Relaxed structures: Mg2Ge

In Mg2Ge, one Mg atom in 32 was replaced by Ni or Te. All runs used one cell of 48 atoms, in which the atoms and the lattice relaxed.

Ni substituting for Mg in Mg2Ge (Fm-3m), 1 in 32, spin-polarized, relaxed in r2SCAN:
{"group": "I-43m", "cell": {"a": 12.685}, "sites": [["Ge", "8c", 0.1212, 0.1212, 0.1212], ["Ge", "24g", 0.1247, 0.1247, 0.6258], ["Mg", "6b", 0, 0, 0.5], ["Mg", "8c", 0.2492, 0.2492, 0.2492], ["Mg", "12d", 0, 0.25, 0.5], ["Mg", "12e", 0, 0, 0.2422], ["Mg", "24g", 0.0006, 0.2494, 0.2494], ["Ni", "2a", 0, 0, 0]]}

Ni substituting for Mg in Mg2Ge (Fm-3m), 1 in 32, spin-polarized, relaxed in PBEsol:
{"group": "I-43m", "cell": {"a": 12.672}, "sites": [["Ge", "8c", 0.1198, 0.1198, 0.1198], ["Ge", "24g", 0.1247, 0.1247, 0.6259], ["Mg", "6b", 0, 0, 0.5], ["Mg", "8c", 0.2484, 0.2484, 0.2484], ["Mg", "12d", 0, 0.25, 0.5], ["Mg", "12e", 0, 0, 0.2425], ["Mg", "24g", 0.0007, 0.2491, 0.2491], ["Ni", "2a", 0, 0, 0]]}

Te substituting for Mg in Mg2Ge (Fm-3m), 1 in 32, relaxed in r2SCAN:
{"group": "R3m", "cell": {"a": 18.108, "c": 11.115}, "sites": [["Ge", "3a", 0, 0, 0.9848], ["Ge", "9b", 0.084, 0.168, 0.6625], ["Ge", "9b", 0.1671, 0.3343, 0.3332], ["Ge", "9b", 0.1807, 0.0903, 0.3349], ["Ge", "18c", 0.0851, 0.4182, 0.6654], ["Mg", "3a", 0, 0, 0.7415], ["Mg", "9b", 0.0099, 0.5049, 0.7535], ["Mg", "9b", 0.0817, 0.1634, 0.9105], ["Mg", "9b", 0.0873, 0.1746, 0.42], ["Mg", "9b", 0.158, 0.079, 0.0879], ["Mg", "9b", 0.1681, 0.0841, 0.581], ["Mg", "9b", 0.1684, 0.3367, 0.5845], ["Mg", "18c", 0.0011, 0.2504, 0.7481], ["Mg", "18c", 0.0813, 0.4133, 0.9149], ["Te", "3a", 0, 0, 0.3231]]}

Te substituting for Mg in Mg2Ge (Fm-3m), 1 in 32, relaxed in PBEsol:
{"group": "R3m", "cell": {"a": 18.092, "c": 11.103}, "sites": [["Ge", "3a", 0, 0, 0.9861], ["Ge", "9b", 0.0839, 0.1679, 0.6619], ["Ge", "9b", 0.1674, 0.3347, 0.3323], ["Ge", "9b", 0.1802, 0.0901, 0.3344], ["Ge", "18c", 0.0852, 0.4183, 0.6648], ["Mg", "3a", 0, 0, 0.7415], ["Mg", "9b", 0.0099, 0.5049, 0.7529], ["Mg", "9b", 0.0818, 0.1636, 0.91], ["Mg", "9b", 0.0873, 0.1745, 0.4188], ["Mg", "9b", 0.1582, 0.0791, 0.0879], ["Mg", "9b", 0.1674, 0.0837, 0.5802], ["Mg", "9b", 0.1683, 0.3366, 0.5836], ["Mg", "18c", 0.0011, 0.2504, 0.7474], ["Mg", "18c", 0.0811, 0.4133, 0.9143], ["Te", "3a", 0, 0, 0.3193]]}

Te substituting for Mg in Mg2Ge (Fm-3m), 1 in 32, relaxed in HSE06:
{"group": "R3m", "cell": {"a": 18.151, "c": 11.138}, "sites": [["Ge", "3a", 0, 0, 0.9861], ["Ge", "9b", 0.084, 0.168, 0.6625], ["Ge", "9b", 0.1674, 0.3348, 0.3332], ["Ge", "9b", 0.1795, 0.0897, 0.3345], ["Ge", "18c", 0.0849, 0.4182, 0.6653], ["Mg", "3a", 0, 0, 0.7421], ["Mg", "9b", 0.0095, 0.5048, 0.7536], ["Mg", "9b", 0.0818, 0.1636, 0.9107], ["Mg", "9b", 0.0877, 0.1754, 0.4201], ["Mg", "9b", 0.1581, 0.0791, 0.0879], ["Mg", "9b", 0.1675, 0.0838, 0.5808], ["Mg", "9b", 0.1685, 0.3369, 0.5846], ["Mg", "18c", 0.0012, 0.2505, 0.748], ["Mg", "18c", 0.0812, 0.4135, 0.9147], ["Te", "3a", 0, 0, 0.3235]]}
